CsCaClI2 (P4/mmm)

This crystal was modelled from CsPbClI2 (P4/mmm; itself made from CsPbI3 by substitution) by replacing Pb by Ca.

Method
We optimised the atoms and lattice with plane-wave PBE in VASP, keeping the symmetry. We then ran the hybrid HSE06@PBE (GPAW) on the result. For comparison we relaxed it with the machine-learned potential MACE-MPA-0.

Computing times, on virtual CPUs of a shared server
Method | k-points | One run
PBE (VASP) | 4×4×5 | not given
HSE06@PBE (GPAW) | 3×3×3 | 40 s on 2 CPUs
MACE-MPA-0 | n/a | under 1 s on 1 CPU
One run is the wall time to compute the 5-atom cell from scratch, at fixed geometry with those k-points, plus any analysis of its bands, orbitals and charges, which differs between methods.

A machine-learned potential finds that this structure, once disturbed, distorts and gains at least 10 meV per atom. The HSE06@PBE k-mesh misses a band edge, which was reached by a step of 0.20 eV along the PBE bands. Spin-orbit coupling is left out of the properties listed below, though the crystal holds I. The formation energy's elemental references include the I2 molecule.

Properties
Property | Method and value
Band gap (eV) | PBE gives 3.92, HSE06@PBE gives 4.97
Formation energy (eV/atom) | PBE gives −1.916, MACE-MPA-0 gives −1.972
Volume per atom (Å³) | PBE gives 42.86, MACE-MPA-0 gives 43.01
Bulk modulus (GPa) | MACE-MPA-0 gives 17
Harmonic-mean electron mass (m_e) | PBE gives 0.620
Harmonic-mean hole mass (m_e) | PBE gives 1.05

In PBE the gap is indirect; the valence edge is mainly I p; the conduction edge is mainly Ca d.

Stability
At 0 K, MACE-MPA-0 finds a vibration that is very soft or unstable.

Structure
data_CsCaClI2
_symmetry_space_group_name_H-M 'P4/mmm'
_symmetry_Int_Tables_number 123
_cell_length_a 6.312
_cell_length_b 6.312
_cell_length_c 5.379
_cell_angle_alpha 90
_cell_angle_beta 90
_cell_angle_gamma 90
loop_
_atom_site_label
_atom_site_fract_x
_atom_site_fract_y
_atom_site_fract_z
Cl1 0 0 0.5
I1 0 0.5 0
Cs1 0.5 0.5 0.5
Ca1 0 0 0